Relaxed structures: TlF

Sheets with different numbers of (100) layers were taken from layered TlF, stacked as in the bulk. Each sheet stands free in vacuum, and its atoms and in-plane lattice relaxed.

TlF (Pbcm), relaxed in rev-vdW-DF2 (Quantum ESPRESSO):
{"group": "Pbcm", "cell": {"a": 6.096, "b": 5.468, "c": 5.214}, "sites": [["F", "4d", 0.1475, 0.056, 0.25], ["Tl", "4d", 0.2562, 0.5107, 0.25]]}

A sheet of TlF (Pbcm), 1 layer, relaxed in r2SCAN+rVV10 (VASP):
8
Lattice="5.1405 0 0 0 5.1408 0 0 0 16.1242" pbc="T T F"
Tl 0.009 1.285 6.454
Tl 2.561 3.856 6.454
F 2.608 1.285 7.247
F 5.102 3.856 7.247
F 0.038 1.285 8.877
F 2.532 3.856 8.877
Tl 2.58 1.285 9.67
Tl 5.131 3.856 9.67

A sheet of TlF (Pbcm), 1 layer, relaxed in LDA (SIESTA) (doubtful):
8
Lattice="5.0871 0 0 0 5.0914 0 0 0 16.1242" pbc="T T F"
Tl 0.004 1.273 6.487
Tl 2.54 3.819 6.487
F 2.55 1.273 7.207
F 5.08 3.819 7.207
F 0.007 1.273 8.917
F 2.537 3.819 8.917
Tl 2.547 1.273 9.637
Tl 5.083 3.819 9.637

A sheet of TlF (Pbcm), 2 layers, relaxed in r2SCAN+rVV10 (VASP):
16
Lattice="5.1888 0 0 0 5.1164 0 0 0 22.2161" pbc="T T F"
Tl 0.036 1.279 6.424
Tl 2.558 3.837 6.424
F 2.744 1.279 7.204
F 5.039 3.837 7.204
F 0.159 1.279 8.848
F 2.436 3.837 8.848
Tl 2.632 1.279 9.63
Tl 5.151 3.837 9.63
Tl 0.038 1.279 12.586
Tl 2.557 3.837 12.586
F 2.753 1.279 13.368
F 5.03 3.837 13.368
F 0.15 1.279 15.012
F 2.444 3.837 15.012
Tl 2.63 1.279 15.792
Tl 5.153 3.837 15.792

A sheet of TlF (Pbcm), 2 layers, relaxed in rev-vdW-DF2 (Quantum ESPRESSO):
16
Lattice="5.378 0 0 0 5.2403 0 0 0 22.2161" pbc="T T F"
Tl 0.039 1.31 6.422
Tl 2.65 3.93 6.422
F 2.901 1.31 7.111
F 5.166 3.93 7.111
F 0.219 1.31 8.88
F 2.47 3.93 8.88
Tl 2.731 1.31 9.571
Tl 5.336 3.93 9.571
Tl 0.042 1.31 12.645
Tl 2.647 3.93 12.645
F 2.908 1.31 13.336
F 5.159 3.93 13.336
F 0.212 1.31 15.105
F 2.477 3.93 15.105
Tl 2.728 1.31 15.794
Tl 5.339 3.93 15.794

A sheet of TlF (Pbcm), 2 layers, relaxed in LDA (SIESTA):
16
Lattice="5.0961 0 0 0 5.0981 0 0 0 22.2161" pbc="T T F"
Tl 0.009 1.275 6.539
Tl 2.539 3.824 6.539
F 2.567 1.275 7.251
F 5.077 3.824 7.251
F 0.021 1.275 8.973
F 2.527 3.824 8.973
Tl 2.557 1.275 9.69
Tl 5.087 3.824 9.69
Tl 0.009 1.275 12.526
Tl 2.539 3.824 12.526
F 2.569 1.275 13.243
F 5.075 3.824 13.243
F 0.019 1.275 14.965
F 2.529 3.824 14.965
Tl 2.557 1.275 15.677
Tl 5.087 3.824 15.677
